Crystal record: Sr2AsBr (Amm2)

This crystal was built from Pb2AsBr (Amm2; itself made from SnSe by substitution) by replacing Pb by Sr.

How was it computed?
The geometry is from rev-vdW-DF2 (VASP, 450 eV cutoff) under symmetry constraints.

Computing times, on virtual CPUs of a shared server
Method | k-points | One run
rev-vdW-DF2 (VASP) | 8×9×9 | 4.9 min on 1 CPU
rSCAN (VASP) | 8×9×9 | 9 min on 2 CPUs
One run is the wall time to compute the 4-atom cell from scratch, at fixed geometry with those k-points, plus any analysis of its bands, orbitals and charges, which differs between methods.

A machine-learned potential finds that this structure, once disturbed, distorts and gains at least 117 meV per atom. The formation energy's elemental references include the Br2 molecule.

Where are the atoms?
The crystal is orthorhombic, Amm2 (No. 38), with a = 4.905 Å, b = 4.116 Å, c = 11.865 Å. Its sites are As 2b (1/2, 0, 0.6153); Br 2a (0, 0, 0.3787); Sr 2a (0, 0, 0.1254), 2b (1/2, 0, 0.8806).

What is known of its stability?
At 0 K, local-orbital optB88-vdW in the program CP2K finds no imaginary vibration at the zone centre.

What does the calculation predict?
Method | Formation energy (eV/atom) | Volume per atom (Å³)
rev-vdW-DF2 | −1.530 | 29.95

It has no band gap in rev-vdW-DF2.